Relaxed structures: AlTaO4

Films of AlTaO4 with (100) faces were cut to different thicknesses. Each has the bulk's composition, and bare surfaces. The in-plane lattice was held at the bulk's, and all atoms relaxed.

The (100) surface of AlTaO4 (C2/m), 5.8 Å film, relaxed in r2SCAN (VASP):
12
Lattice="3.7814 0 0 0 6.4631 0 0 0 17.4586" pbc="T T F"
O 0 2.286 6.698
O 0 5.555 6.699
Al 0 3.921 7.412
Ta 0 0.689 7.631
O 1.891 3.921 7.834
O 1.891 0.691 8.167
O 0 3.918 9.291
O 0 0.687 9.624
Ta 1.891 3.919 9.828
Al 1.891 0.688 10.047
O 1.891 2.322 10.761
O 1.891 5.516 10.76

The (100) surface of AlTaO4 (C2/m), 11.6 Å film, relaxed in r2SCAN (VASP):
24
Lattice="3.7814 0 0 0 6.4631 0 0 0 23.2523" pbc="T T F"
O 0 5.83 6.538
O 0 2.896 7.007
Ta 0 1.029 7.382
O 1.891 1.006 7.801
Al 0 4.489 7.824
O 1.891 4.748 8.481
O 0 0.163 9.154
Al 1.891 0.123 9.488
O 0 3.769 9.729
O 1.891 1.779 10.215
Ta 1.891 3.576 10.308
O 1.891 5.627 11.004
O 1.891 3.59 12.249
Ta 1.891 5.641 12.945
O 1.891 0.975 13.037
O 0 5.448 13.523
Al 1.891 2.631 13.764
O 0 2.591 14.099
O 1.891 4.469 14.771
Al 0 4.728 15.428
O 1.891 1.748 15.451
Ta 0 1.725 15.871
O 0 6.321 16.245
O 0 3.387 16.714

The (100) surface of AlTaO4 (C2/m), 17.4 Å film, relaxed in r2SCAN (VASP):
36
Lattice="3.7814 0 0 0 6.4631 0 0 0 29.0461" pbc="T T F"
O 0 5.828 6.534
O 0 2.908 7.022
Ta 0 1.035 7.366
O 1.891 1.01 7.781
Al 0 4.498 7.844
O 1.891 4.756 8.5
O 0 0.163 9.133
Al 1.891 0.111 9.45
O 0 3.778 9.774
O 1.891 1.766 10.207
Ta 1.891 3.557 10.355
O 1.891 5.666 10.992
O 1.891 3.567 12.278
Ta 1.891 5.716 12.896
O 1.891 1.03 13.256
O 0 5.401 13.308
Al 1.891 2.717 13.914
O 0 2.818 14.361
O 1.891 4.544 14.685
Al 0 4.645 15.132
O 1.891 1.961 15.738
O 0 6.332 15.79
Ta 0 1.646 16.151
O 0 3.795 16.768
O 0 1.696 18.054
Ta 0 3.805 18.691
O 0 5.597 18.839
O 1.891 3.584 19.272
Al 0 0.788 19.596
O 1.891 0.736 19.913
O 0 2.606 20.546
Al 1.891 2.864 21.202
O 0 6.352 21.265
Ta 1.891 6.328 21.681
O 1.891 4.454 22.024
O 1.891 1.534 22.512
